Relaxed structures: BaAuAl6

One point defect at a time was put into BaAuAl6: Al vacancy (5-fold site); Al interstitial. The perfect cell has 32 atoms. Its lattice was held, and the atoms relaxed.

A neutral Al vacancy (5-fold site) in BaAuAl6 (P4/mmm), 32-atom cell, relaxed in r2SCAN:
{"group": "I4mm", "cell": {"a": 8.941, "c": 16.986}, "sites": [["Al", "2a", 0, 0, 0.1696], ["Al", "2a", 0, 0, 0.6731], ["Al", "2a", 0, 0, 0.8277], ["Al", "4b", 0, 0.5, 0.1724], ["Al", "4b", 0, 0.5, 0.3299], ["Al", "8d", 0, 0.2401, 0.4161], ["Al", "8d", 0, 0.2488, 0.9165], ["Al", "8d", 0, 0.2488, 0.082], ["Al", "8d", 0, 0.2509, 0.5844], ["Au", "8c", 0.2485, 0.2485, 0.4998], ["Ba", "8c", 0.2473, 0.2473, 0.2507]]}

A neutral Al vacancy (5-fold site) in BaAuAl6 (P4/mmm), 32-atom cell, relaxed in PBEsol:
{"group": "I4mm", "cell": {"a": 8.893, "c": 16.867}, "sites": [["Al", "2a", 0, 0, 0.1767], ["Al", "2a", 0, 0, 0.6731], ["Al", "2a", 0, 0, 0.827], ["Al", "4b", 0, 0.5, 0.1733], ["Al", "4b", 0, 0.5, 0.3292], ["Al", "8d", 0, 0.2369, 0.4137], ["Al", "8d", 0, 0.2466, 0.0836], ["Al", "8d", 0, 0.2491, 0.9162], ["Al", "8d", 0, 0.2516, 0.584], ["Au", "8c", 0.2488, 0.2488, 0.4998], ["Ba", "8c", 0.2491, 0.2491, 0.2505]]}

A neutral Al vacancy (5-fold site) in BaAuAl6 (P4/mmm), 32-atom cell, relaxed in r2SCAN+SOC:
{"group": "I4mm", "cell": {"a": 8.922, "c": 17.009}, "sites": [["Al", "2a", 0, 0, 0.1694], ["Al", "2a", 0, 0, 0.6732], ["Al", "2a", 0, 0, 0.8277], ["Al", "4b", 0, 0.5, 0.1724], ["Al", "4b", 0, 0.5, 0.3298], ["Al", "8d", 0, 0.2406, 0.4164], ["Al", "8d", 0, 0.2488, 0.9166], ["Al", "8d", 0, 0.2488, 0.0818], ["Al", "8d", 0, 0.2508, 0.5842], ["Au", "8c", 0.2485, 0.2485, 0.4998], ["Ba", "8c", 0.2471, 0.2471, 0.2508]]}

A neutral Al interstitial in BaAuAl6 (P4/mmm), 32-atom cell, relaxed in r2SCAN:
{"group": "I4/mmm", "cell": {"a": 8.941, "c": 16.986}, "sites": [["Al", "2b", 0, 0, 0.5], ["Al", "4e", 0, 0, 0.1736], ["Al", "4e", 0, 0, 0.3347], ["Al", "8g", 0, 0.5, 0.1733], ["Al", "16n", 0, 0.2493, 0.0851], ["Al", "16n", 0, 0.2616, 0.4156], ["Au", "8h", 0.2456, 0.2456, 0], ["Ba", "8f", 0.25, 0.25, 0.25]]}

A neutral Al interstitial in BaAuAl6 (P4/mmm), 32-atom cell, relaxed in PBEsol:
{"group": "I4/mmm", "cell": {"a": 8.893, "c": 16.867}, "sites": [["Al", "2b", 0, 0, 0.5], ["Al", "4e", 0, 0, 0.1752], ["Al", "4e", 0, 0, 0.3339], ["Al", "8g", 0, 0.5, 0.1742], ["Al", "16n", 0, 0.2489, 0.0856], ["Al", "16n", 0, 0.2628, 0.415], ["Au", "8h", 0.2462, 0.2462, 0], ["Ba", "8f", 0.25, 0.25, 0.25]]}

A neutral Al interstitial in BaAuAl6 (P4/mmm), 32-atom cell, relaxed in r2SCAN+SOC:
{"group": "I4/mmm", "cell": {"a": 8.922, "c": 17.009}, "sites": [["Al", "2b", 0, 0, 0.5], ["Al", "4e", 0, 0, 0.1737], ["Al", "4e", 0, 0, 0.3347], ["Al", "8g", 0, 0.5, 0.1733], ["Al", "16n", 0, 0.2491, 0.0849], ["Al", "16n", 0, 0.2618, 0.4157], ["Au", "8h", 0.2457, 0.2457, 0], ["Ba", "8f", 0.25, 0.25, 0.25]]}
